Relaxed structures: BaTeS3

Films of BaTeS3 with (001) faces were cut to different thicknesses. Each has the bulk's composition, and bare surfaces. The in-plane lattice was held at the bulk's, and all atoms relaxed.

BaTeS3 (Pnma), relaxed in HSE06:
{"group": "Pnma", "cell": {"a": 7.545, "b": 6.968, "c": 11.085}, "sites": [["Ba", "4c", 0.2426, 0.25, 0.9138], ["S", "4c", 0.1231, 0.25, 0.4425], ["S", "8d", 0.1189, 0.5113, 0.16], ["Te", "4c", 0.023, 0.75, 0.745]]}

The (001) surface of BaTeS3 (Pnma), 5.5 Å film, relaxed in HSE06:
10
Lattice="7.5438 0 0 0 6.9676 0 0 0 17.2102" pbc="T T F"
S 6.2 5.226 6.523
Ba 5.611 1.742 7.119
S 2.995 0.125 7.681
S 2.995 3.358 7.681
Te 0.111 5.226 8.377
Te 3.883 5.226 8.833
S 6.767 0.125 9.53
S 6.767 3.358 9.53
Ba 1.839 1.742 10.091
S 2.428 5.226 10.687

The (001) surface of BaTeS3 (Pnma), 5.5 Å film, relaxed in PBEsol:
10
Lattice="7.1462 0 0 0 6.849 0 0 0 17.2102" pbc="T T F"
S 5.807 5.137 6.598
Ba 5.386 1.712 7.077
S 2.773 0.161 7.64
S 2.773 3.264 7.64
Te 0.229 5.137 8.477
Te 3.802 5.137 8.733
S 6.346 0.161 9.571
S 6.346 3.264 9.571
Ba 1.813 1.712 10.133
S 2.233 5.137 10.612

The (001) surface of BaTeS3 (Pnma), 5.5 Å film, relaxed in r2SCAN:
10
Lattice="7.5536 0 0 0 6.9744 0 0 0 17.2102" pbc="T T F"
S 6.207 5.231 6.521
Ba 5.632 1.744 7.107
S 2.992 0.134 7.663
S 2.992 3.354 7.663
Te 0.112 5.231 8.391
Te 3.889 5.231 8.819
S 6.768 0.134 9.547
S 6.768 3.354 9.547
Ba 1.855 1.744 10.103
S 2.43 5.231 10.689

The (001) surface of BaTeS3 (Pnma), 11.0 Å film, relaxed in HSE06:
20
Lattice="7.5438 0 0 0 6.9676 0 0 0 22.7013" pbc="T T F"
S 6.308 5.226 6.428
Ba 5.557 1.742 7.185
S 2.918 0.154 7.677
S 2.918 3.33 7.677
Te 0.142 5.226 8.325
Te 3.9 5.226 8.671
S 6.75 0.055 9.555
S 6.75 3.429 9.555
Ba 1.892 1.742 10.441
S 2.72 5.226 10.721
S 4.824 1.742 11.98
Ba 5.652 5.226 12.26
S 0.794 3.539 13.146
S 0.794 6.913 13.146
Te 3.644 1.742 14.03
Te 7.402 1.742 14.377
S 4.626 3.637 15.024
S 4.626 6.814 15.024
Ba 1.987 5.226 15.517
S 1.236 1.742 16.273

The (001) surface of BaTeS3 (Pnma), 11.0 Å film, relaxed in PBEsol:
20
Lattice="7.1462 0 0 0 6.849 0 0 0 22.7013" pbc="T T F"
S 5.952 5.137 6.499
Ba 5.329 1.712 7.17
S 2.689 0.187 7.653
S 2.689 3.238 7.653
Te 0.228 5.137 8.43
Te 3.773 5.137 8.625
S 6.292 0.079 9.625
S 6.292 3.345 9.625
Ba 1.82 1.712 10.446
S 2.475 5.137 10.678
S 4.671 1.712 12.024
Ba 5.326 5.137 12.256
S 0.855 3.504 13.076
S 0.855 6.77 13.076
Te 3.374 1.712 14.076
Te 6.919 1.712 14.271
S 4.457 3.611 15.048
S 4.457 6.662 15.048
Ba 1.817 5.137 15.532
S 1.194 1.712 16.202

The (001) surface of BaTeS3 (Pnma), 11.0 Å film, relaxed in r2SCAN:
20
Lattice="7.5536 0 0 0 6.9744 0 0 0 22.7013" pbc="T T F"
S 6.307 5.231 6.429
Ba 5.574 1.744 7.179
S 2.914 0.16 7.674
S 2.914 3.327 7.674
Te 0.141 5.231 8.334
Te 3.898 5.231 8.679
S 6.75 0.062 9.572
S 6.75 3.425 9.572
Ba 1.894 1.744 10.451
S 2.702 5.231 10.738
S 4.852 1.744 11.963
Ba 5.66 5.231 12.251
S 0.804 3.549 13.129
S 0.804 6.912 13.129
Te 3.656 1.744 14.023
Te 7.413 1.744 14.368
S 4.64 3.647 15.028
S 4.64 6.814 15.028
Ba 1.98 5.231 15.522
S 1.246 1.744 16.272

The (001) surface of BaTeS3 (Pnma), 16.5 Å film, relaxed in HSE06:
30
Lattice="7.5438 0 0 0 6.9676 0 0 0 28.1924" pbc="T T F"
S 6.343 5.226 6.399
Ba 5.548 1.742 7.159
S 2.909 0.151 7.638
S 2.909 3.333 7.638
Te 0.143 5.226 8.316
Te 3.904 5.226 8.628
S 6.731 0.052 9.541
S 6.731 3.432 9.541
Ba 1.875 1.742 10.399
S 2.758 5.226 10.69
S 4.76 1.742 11.953
Ba 5.685 5.226 12.268
S 0.866 3.568 13.116
S 0.866 6.883 13.116
Te 3.601 1.742 14.01
Te 7.372 1.742 14.182
S 4.638 3.568 15.076
S 4.638 6.883 15.076
Ba 1.914 5.226 15.924
S 0.988 1.742 16.239
S 6.53 5.226 17.502
Ba 5.647 1.742 17.794
S 2.959 0.052 18.652
S 2.959 3.432 18.652
Te 0.132 5.226 19.564
Te 3.915 5.226 19.876
S 6.681 0.151 20.554
S 6.681 3.333 20.554
Ba 1.776 1.742 21.033
S 2.571 5.226 21.794

The (001) surface of BaTeS3 (Pnma), 16.5 Å film, relaxed in PBEsol:
30
Lattice="7.1462 0 0 0 6.849 0 0 0 28.1924" pbc="T T F"
S 5.985 5.137 6.491
Ba 5.32 1.712 7.174
S 2.678 0.183 7.642
S 2.678 3.241 7.642
Te 0.23 5.137 8.436
Te 3.772 5.137 8.615
S 6.276 0.073 9.633
S 6.276 3.351 9.633
Ba 1.795 1.712 10.429
S 2.51 5.137 10.675
S 4.607 1.712 11.987
Ba 5.363 5.137 12.288
S 0.928 3.532 13.084
S 0.928 6.741 13.084
Te 3.352 1.712 14.051
Te 6.925 1.712 14.142
S 4.501 3.532 15.109
S 4.501 6.741 15.109
Ba 1.79 5.137 15.904
S 1.033 1.712 16.205
S 6.083 5.137 17.517
Ba 5.368 1.712 17.763
S 2.703 0.073 18.56
S 2.703 3.351 18.56
Te 0.199 5.137 19.577
Te 3.803 5.137 19.756
S 6.252 0.183 20.55
S 6.252 3.241 20.55
Ba 1.747 1.712 21.019
S 2.412 5.137 21.702

The (001) surface of BaTeS3 (Pnma), 16.5 Å film, relaxed in r2SCAN:
30
Lattice="7.5536 0 0 0 6.9744 0 0 0 28.1924" pbc="T T F"
S 6.346 5.231 6.41
Ba 5.567 1.744 7.164
S 2.905 0.158 7.643
S 2.905 3.329 7.643
Te 0.144 5.231 8.336
Te 3.904 5.231 8.644
S 6.73 0.059 9.567
S 6.73 3.428 9.567
Ba 1.877 1.744 10.412
S 2.739 5.231 10.713
S 4.79 1.744 11.936
Ba 5.692 5.231 12.272
S 0.88 3.579 13.117
S 0.88 6.883 13.117
Te 3.614 1.744 14.001
Te 7.391 1.744 14.192
S 4.657 3.579 15.076
S 4.657 6.883 15.076
Ba 1.915 5.231 15.92
S 1.013 1.744 16.257
S 6.516 5.231 17.48
Ba 5.654 1.744 17.78
S 2.953 0.059 18.625
S 2.953 3.428 18.625
Te 0.127 5.231 19.548
Te 3.921 5.231 19.856
S 6.682 0.158 20.55
S 6.682 3.329 20.55
Ba 1.79 1.744 21.028
S 2.569 5.231 21.782

The (001) surface of BaTeS3 (Pnma), 22.0 Å film, relaxed in HSE06:
40
Lattice="7.5438 0 0 0 6.9676 0 0 0 33.6836" pbc="T T F"
S 6.341 5.226 6.375
Ba 5.54 1.742 7.136
S 2.901 0.151 7.616
S 2.901 3.333 7.616
Te 0.136 5.226 8.295
Te 3.899 5.226 8.604
S 6.722 0.052 9.519
S 6.722 3.432 9.519
Ba 1.868 1.742 10.376
S 2.759 5.226 10.669
S 4.742 1.742 11.938
Ba 5.692 5.226 12.244
S 0.872 3.566 13.089
S 0.872 6.886 13.089
Te 3.6 1.742 14.003
Te 7.364 1.742 14.15
S 4.652 3.565 15.064
S 4.652 6.886 15.064
Ba 1.926 5.226 15.882
S 0.951 1.742 16.215
S 6.593 5.226 17.469
Ba 5.617 1.742 17.802
S 2.891 0.081 18.62
S 2.891 3.403 18.62
Te 0.18 5.226 19.533
Te 3.944 5.226 19.681
S 6.672 0.082 20.595
S 6.672 3.402 20.595
Ba 1.852 1.742 21.439
S 2.802 5.226 21.746
S 4.785 1.742 23.015
Ba 5.675 5.226 23.307
S 0.822 3.536 24.165
S 0.822 6.915 24.165
Te 3.645 1.742 25.079
Te 7.408 1.742 25.389
S 4.643 3.635 26.068
S 4.643 6.817 26.068
Ba 2.004 5.226 26.547
S 1.203 1.742 27.308

The (001) surface of BaTeS3 (Pnma), 22.0 Å film, relaxed in PBEsol:
40
Lattice="7.1462 0 0 0 6.849 0 0 0 33.6836" pbc="T T F"
S 5.98 5.137 6.491
Ba 5.31 1.712 7.175
S 2.669 0.183 7.642
S 2.669 3.242 7.642
Te 0.222 5.137 8.438
Te 3.763 5.137 8.615
S 6.266 0.073 9.634
S 6.266 3.351 9.634
Ba 1.785 1.712 10.428
S 2.505 5.137 10.675
S 4.585 1.712 11.991
Ba 5.364 5.137 12.287
S 0.931 3.53 13.079
S 0.931 6.744 13.079
Te 3.344 1.712 14.06
Te 6.918 1.712 14.137
S 4.508 3.526 15.118
S 4.508 6.747 15.118
Ba 1.809 5.137 15.888
S 1.001 1.712 16.204
S 6.145 5.137 17.48
Ba 5.338 1.712 17.796
S 2.638 0.102 18.566
S 2.638 3.323 18.566
Te 0.229 5.137 19.546
Te 3.802 5.137 19.623
S 6.216 0.105 20.604
S 6.216 3.319 20.604
Ba 1.782 1.712 21.396
S 2.562 5.137 21.692
S 4.641 1.712 23.008
Ba 5.361 5.137 23.255
S 0.88 3.498 24.049
S 0.88 6.776 24.049
Te 3.383 1.712 25.069
Te 6.925 1.712 25.246
S 4.478 3.607 26.042
S 4.478 6.666 26.042
Ba 1.837 5.137 26.508
S 1.166 1.712 27.192

The (001) surface of BaTeS3 (Pnma), 22.0 Å film, relaxed in r2SCAN:
40
Lattice="7.5536 0 0 0 6.9744 0 0 0 33.6836" pbc="T T F"
S 6.338 5.231 6.39
Ba 5.557 1.744 7.145
S 2.896 0.157 7.623
S 2.896 3.33 7.623
Te 0.135 5.231 8.316
Te 3.896 5.231 8.623
S 6.722 0.059 9.549
S 6.722 3.428 9.549
Ba 1.87 1.744 10.395
S 2.738 5.231 10.696
S 4.773 1.744 11.926
Ba 5.696 5.231 12.253
S 0.884 3.577 13.092
S 0.884 6.884 13.092
Te 3.613 1.744 13.999
Te 7.383 1.744 14.165
S 4.668 3.576 15.072
S 4.668 6.886 15.072
Ba 1.927 5.231 15.884
S 0.978 1.744 16.237
S 6.576 5.231 17.447
Ba 5.626 1.744 17.8
S 2.886 0.089 18.612
S 2.886 3.399 18.612
Te 0.171 5.231 19.519
Te 3.941 5.231 19.684
S 6.67 0.09 20.591
S 6.67 3.397 20.591
Ba 1.858 1.744 21.43
S 2.781 5.231 21.757
S 4.815 1.744 22.988
Ba 5.684 5.231 23.289
S 0.832 3.547 24.135
S 0.832 6.915 24.135
Te 3.657 1.744 25.06
Te 7.419 1.744 25.367
S 4.657 3.645 26.061
S 4.657 6.817 26.061
Ba 1.997 5.231 26.538
S 1.216 1.744 27.294
